Relaxed structures: TiW2Mn

Films of TiW2Mn with (110) faces were cut to different thicknesses. Each has the bulk's composition, and bare surfaces. The in-plane lattice was held at the bulk's, and all atoms relaxed.

The (110) surface of TiW2Mn (F-43m), 4.3 Å film, relaxed in PBEsol:
8
Lattice="6.1092 0 0 0 4.3199 0 0 0 15.1597" pbc="T T F"
Ti 2.997 2.16 6.439
W 4.691 0 6.458
W 0.065 2.16 6.703
Mn 1.411 0 6.78
Mn 4.466 2.16 8.379
W 3.12 0 8.456
Ti 6.052 0 8.721
W 1.636 2.16 8.702

The (110) surface of TiW2Mn (F-43m), 4.3 Å film, relaxed in r2SCAN:
8
Lattice="6.145 0 0 0 4.3452 0 0 0 15.1597" pbc="T T F"
W 4.723 0 6.442
Ti 3.006 2.173 6.425
W 0.073 2.173 6.714
Mn 1.415 0 6.775
W 3.146 0 8.446
Mn 4.487 2.173 8.384
Ti 6.079 0 8.735
W 1.65 2.173 8.717

The (110) surface of TiW2Mn (F-43m), 6.5 Å film, spin-polarized, relaxed in PBEsol:
12
Lattice="6.1092 0 0 0 4.3199 0 0 0 17.3194" pbc="T T F"
Ti 3.037 2.16 6.426
W 4.603 0 6.509
Mn 1.503 0 6.603
W 6.091 2.16 6.606
W 3.108 0 8.66
Ti 6.083 0 8.66
W 1.566 2.16 8.66
Mn 4.598 2.16 8.66
Mn 1.503 0 10.716
W 6.091 2.16 10.713
W 4.603 0 10.811
Ti 3.037 2.16 10.894

The (110) surface of TiW2Mn (F-43m), 6.5 Å film, spin-polarized, relaxed in r2SCAN (doubtful):
12
Lattice="6.145 0 0 0 4.3452 0 0 0 17.3194" pbc="T T F"
Ti 3.079 2.173 6.331
Mn 1.527 0 6.469
W 4.627 0 6.517
W 6.11 2.173 6.553
W 3.12 0 8.66
Ti 6.115 0 8.66
W 1.56 2.173 8.66
Mn 4.606 2.173 8.66
W 4.627 0 10.802
W 6.11 2.173 10.767
Mn 1.527 0 10.85
Ti 3.079 2.173 10.988

The (110) surface of TiW2Mn (F-43m), 8.6 Å film, spin-polarized, relaxed in PBEsol:
16
Lattice="6.1092 0 0 0 4.3199 0 0 0 19.4791" pbc="T T F"
Ti 3.036 2.16 6.441
W 4.607 0 6.499
Mn 1.495 0 6.614
W 6.087 2.16 6.622
W 3.087 0 8.62
Mn 4.589 2.16 8.63
Ti 6.101 0 8.678
W 1.544 2.16 8.663
Mn 1.534 0 10.85
W 4.599 0 10.816
Ti 3.046 2.16 10.801
W 0.033 2.16 10.859
W 3.032 0 12.857
Mn 4.55 2.16 12.865
Ti 6.091 0 13.038
W 1.553 2.16 12.98

The (110) surface of TiW2Mn (F-43m), 8.6 Å film, spin-polarized, relaxed in r2SCAN (doubtful):
16
Lattice="6.145 0 0 0 4.3452 0 0 0 19.4791" pbc="T T F"
Ti 3.078 2.173 6.348
Mn 1.506 0 6.432
W 4.619 0 6.486
W 6.08 2.173 6.577
W 3.12 0 8.623
W 1.555 2.173 8.625
Mn 4.629 2.173 8.629
Ti 6.139 0 8.677
Ti 3.066 2.173 10.803
Mn 1.556 0 10.851
W 4.627 0 10.854
W 0.048 2.173 10.856
W 3.007 0 12.902
W 1.547 2.173 12.993
Mn 4.579 2.173 13.047
Ti 0.005 0 13.131

The (110) surface of TiW2Mn (F-43m), 10.8 Å film, spin-polarized, relaxed in PBEsol:
20
Lattice="6.1092 0 0 0 4.3199 0 0 0 21.6388" pbc="T T F"
Ti 3.036 2.16 6.441
W 4.595 0 6.507
Mn 1.495 0 6.598
W 6.076 2.16 6.612
W 3.084 0 8.649
Mn 4.595 2.16 8.623
Ti 6.104 0 8.685
W 1.546 2.16 8.651
Mn 1.533 0 10.819
W 4.585 0 10.819
W 0.018 2.16 10.819
Ti 3.057 2.16 10.819
W 3.084 0 12.99
Ti 6.104 0 12.954
W 1.546 2.16 12.988
Mn 4.595 2.16 13.016
Mn 1.495 0 15.041
W 6.076 2.16 15.027
W 4.595 0 15.132
Ti 3.036 2.16 15.198

The (110) surface of TiW2Mn (F-43m), 10.8 Å film, spin-polarized, relaxed in r2SCAN (doubtful):
20
Lattice="6.145 0 0 0 4.3452 0 0 0 21.6388" pbc="T T F"
Mn 1.519 0 6.419
Ti 3.091 2.173 6.377
W 4.612 0 6.453
W 6.05 2.173 6.601
W 3.13 0 8.607
Ti 6.135 0 8.648
W 1.554 2.173 8.624
Mn 4.626 2.173 8.599
Mn 1.549 0 10.819
W 4.611 0 10.819
Ti 3.084 2.173 10.819
W 6.134 2.173 10.819
W 3.13 0 13.032
Ti 6.135 0 12.991
W 1.554 2.173 13.015
Mn 4.626 2.173 13.04
W 6.05 2.173 15.038
Mn 1.519 0 15.22
W 4.612 0 15.186
Ti 3.091 2.173 15.261
